Crystal record: Ni4Fe3Pt (I4/mmm)

This crystal was built from NiFe (P4/mmm) by replacing 25% of the Fe by Pt in an ordered pattern.

Method
We optimised the atoms and lattice with plane-wave PBEsol, keeping the symmetry. For comparison we relaxed it with the machine-learned potential MACE-MPA-0.

Computing times, on virtual CPUs of a shared Intel Xeon (Granite Rapids) server
Method | k-points | One run
PBEsol | 9×9×9 | 2.7 min on 2 CPUs
MACE-MPA-0 | n/a | under 1 s on 1 CPU
One run is the wall time to compute the 8-atom cell from scratch, at fixed geometry with those k-points, plus any analysis of its bands, orbitals and charges, which differs between methods.

The density of states is a broadened average over interpolated bands, and can be 20% or more from the value at the Fermi level itself. Bulk Ni4Fe3Pt was computed with parallel spins. At its relaxed geometry under PBEsol, the lower of two antiparallel starts ends about 60 meV per magnetic atom higher, and no other order was tried.

Structure
{"space_group": "I4/mmm (No. 139)", "abc_angstrom": [5.05, 5.05, 7.171], "angles": [90, 90, 90], "sites": [["Pt", "2a", 0, 0, 0], ["Fe", "4c", 0, 0.5, 0], ["Fe", "2b", 0, 0, 0.5], ["Ni", "8f", 0.25, 0.25, 0.25]]}

Stability
At 0 K, MACE-MPA-0 finds no imaginary vibration in a supercell of 64 atoms. Its PBEsol energy of mixing from NiFe and NiPt in the P4/mmm structure is −20 meV/atom.

Properties
Property | Method and value
Formation energy (eV/atom) | PBEsol gives −0.083, MACE-MPA-0 gives −0.102
Spin moment per atom (μB) | PBEsol gives 1.40
Volume per atom (Å³) | PBEsol gives 11.43, MACE-MPA-0 gives 12.00
Bulk modulus (GPa) | MACE-MPA-0 gives 206
Density of states within 0.4 eV of E_F (states/eV per atom) | PBEsol gives 0.84

It has no band gap in PBEsol, and the states at the Fermi level are mainly Ni d and Fe d.